Orthorhombic ZrBi2Sb from first principles

This crystal was modelled from HfBi3 (Cmcm) by replacing 33.3% of the Bi by Sb in an ordered pattern, then replacing Hf by Zr.

Method
r2SCAN: meta-GGA DFT (our DFT code), gave the structure
HSE06: hybrid DFT (our DFT code), relaxed for itself
PBEsol: plane-wave DFT (our DFT code), relaxed for itself
MACE-MPA-0: machine-learned potential, relaxed for itself

Computing times, on virtual CPUs of a shared AMD EPYC server
Method | k-points | One run
r2SCAN (our DFT code) | 9×9×4 | 3.2 min on 1 CPU
PBEsol (our DFT code) | 9×9×4 | 1.7 min on 1 CPU
SCAN (VASP) | 9×9×4 | not given
HSE06 (our DFT code) | 7×7×3 | 89 s on 6 CPUs
MACE-MPA-0 | n/a | under 1 s on 1 CPU
One run is the wall time to compute the 8-atom cell from scratch, at fixed geometry with those k-points, plus any analysis of its bands, orbitals and charges, which differs between methods.

HSE06 tends to make a metal's bands too wide and its moments too large, so a GGA is often nearer to measurement. The density of states is a broadened average over interpolated bands, and can be 20% or more from the value at the Fermi level itself.

Structure
The crystal is orthorhombic, Cmc21 (No. 36), with a = 4.088 Å, b = 10.807 Å, c = 9.827 Å. Its sites are Zr 4a (0, 0.2242, 0.752); Bi 4a (0, 0.0668, 0.249), 4a (0, 0.3740, 0.026); Sb 4a (0, 0.3508, 0.473).

Stability
At 0 K, PBEsol finds no imaginary vibration at the zone centre.

Properties
Property | Method and value
Formation energy (eV/atom) | r2SCAN gives −0.277, HSE06 gives −0.316, PBEsol gives −0.315, MACE-MPA-0 gives −0.271
Volume per atom (Å³) | r2SCAN gives 27.14, HSE06 gives 26.54, PBEsol gives 26.10, MACE-MPA-0 gives 26.92
Bulk modulus (GPa) | r2SCAN gives 69, HSE06 gives 72, PBEsol gives 74, MACE-MPA-0 gives 71
Density of states at E_F (states/eV per atom) | r2SCAN gives 0.43, HSE06 gives 0.47, PBEsol gives 0.48
Shear modulus (GPa) | r2SCAN gives 38, HSE06 gives 40, PBEsol gives 40, MACE-MPA-0 gives 28
Debye temperature from elasticity (K) | r2SCAN gives 218, HSE06 gives 224, PBEsol gives 224, MACE-MPA-0 gives 188

It has no band gap in r2SCAN, and the states at the Fermi level are mainly Bi p and Zr d. It has none in HSE06 either.